Relaxed structures: Hf4NiSi

In Hf4NiSi, every Si atom was replaced by Ga or Ge. Each began in the structure of Hf4NiSi, and the atoms and the lattice relaxed within its symmetry.

Hf4NiSi (I422), relaxed in optB88-vdW (VASP):
{"group": "I422", "cell": {"a": 6.432, "c": 5.307}, "sites": [["Hf", "8j", 0.1601, 0.3399, 0.75], ["Ni", "2a", 0, 0, 0], ["Si", "2b", 0, 0, 0.5]]}

Hf4NiSi (I422), relaxed in SCAN (VASP):
{"group": "I422", "cell": {"a": 6.38, "c": 5.227}, "sites": [["Hf", "8j", 0.1601, 0.3399, 0.75], ["Ni", "2a", 0, 0, 0], ["Si", "2b", 0, 0, 0.5]]}

Hf4NiGa (I422), relaxed in PBEsol (our DFT code):
{"group": "I422", "cell": {"a": 6.571, "c": 5.047}, "sites": [["Ga", "2b", 0, 0, 0.5], ["Hf", "8j", 0.1572, 0.3428, 0.75], ["Ni", "2a", 0, 0, 0]]}

Hf4NiGe (I422), relaxed in optB88-vdW (VASP):
{"group": "I422", "cell": {"a": 6.477, "c": 5.322}, "sites": [["Ge", "2b", 0, 0, 0.5], ["Hf", "8j", 0.1587, 0.3413, 0.75], ["Ni", "2a", 0, 0, 0]]}

Hf4NiGe (I422), relaxed in SCAN (VASP):
{"group": "I422", "cell": {"a": 6.424, "c": 5.241}, "sites": [["Ge", "2b", 0, 0, 0.5], ["Hf", "8j", 0.1588, 0.3412, 0.75], ["Ni", "2a", 0, 0, 0]]}
